Relaxed structures: SrMg2Bi2

In SrMg2Bi2, every Bi atom was replaced by As or Sb. Each began in the structure of SrMg2Bi2, and the atoms and the lattice relaxed within its symmetry.

SrMg2Bi2 (P-3m1), relaxed in BLYP (Quantum ESPRESSO):
{"group": "P-3m1", "cell": {"a": 4.907, "c": 8.169}, "sites": [["Bi", "2d", "1/3", "2/3", 0.2562], ["Mg", "2d", "1/3", "2/3", 0.6258], ["Sr", "1a", 0, 0, 0]]}

SrMg2Bi2 (P-3m1), relaxed in PBEsol+D3(BJ) (SIESTA):
{"group": "P-3m1", "cell": {"a": 4.751, "c": 7.726}, "sites": [["Bi", "2d", "1/3", "2/3", 0.2455], ["Mg", "2d", "1/3", "2/3", 0.6267], ["Sr", "1a", 0, 0, 0]]}

SrMg2As2 (P-3m1), relaxed in BLYP (Quantum ESPRESSO):
{"group": "P-3m1", "cell": {"a": 4.488, "c": 7.561}, "sites": [["As", "2d", "1/3", "2/3", 0.2639], ["Mg", "2d", "1/3", "2/3", 0.6282], ["Sr", "1a", 0, 0, 0]]}

SrMg2As2 (P-3m1), relaxed in PBEsol+D3(BJ) (SIESTA):
{"group": "P-3m1", "cell": {"a": 4.366, "c": 7.224}, "sites": [["As", "2d", "1/3", "2/3", 0.2556], ["Mg", "2d", "1/3", "2/3", 0.6301], ["Sr", "1a", 0, 0, 0]]}

SrMg2Sb2 (P-3m1), relaxed in BLYP (Quantum ESPRESSO):
{"group": "P-3m1", "cell": {"a": 4.796, "c": 8.014}, "sites": [["Mg", "2d", "1/3", "2/3", 0.6275], ["Sb", "2d", "1/3", "2/3", 0.2597], ["Sr", "1a", 0, 0, 0]]}

SrMg2Sb2 (P-3m1), relaxed in PBEsol+D3(BJ) (SIESTA):
{"group": "P-3m1", "cell": {"a": 4.658, "c": 7.608}, "sites": [["Mg", "2d", "1/3", "2/3", 0.6287], ["Sb", "2d", "1/3", "2/3", 0.2498], ["Sr", "1a", 0, 0, 0]]}

SrMg2Sb2 (P-3m1), held on the lattice of SrMg2Bi2, relaxed in PBEsol (VASP):
{"group": "P-3m1", "cell": {"a": 4.792, "c": 7.886}, "sites": [["Mg", "2d", "1/3", "2/3", 0.6285], ["Sb", "2d", "1/3", "2/3", 0.2563], ["Sr", "1a", 0, 0, 0]]}

SrMg2Sb2 (P-3m1), held on the lattice of SrMg2Bi2, relaxed in BLYP (Quantum ESPRESSO):
{"group": "P-3m1", "cell": {"a": 4.908, "c": 8.166}, "sites": [["Mg", "2d", "1/3", "2/3", 0.6275], ["Sb", "2d", "1/3", "2/3", 0.2621], ["Sr", "1a", 0, 0, 0]]}

SrMg2Sb2 (P-3m1), held on the lattice of SrMg2Bi2, relaxed in PBEsol+D3(BJ) (SIESTA):
{"group": "P-3m1", "cell": {"a": 4.751, "c": 7.727}, "sites": [["Mg", "2d", "1/3", "2/3", 0.629], ["Sb", "2d", "1/3", "2/3", 0.2518], ["Sr", "1a", 0, 0, 0]]}
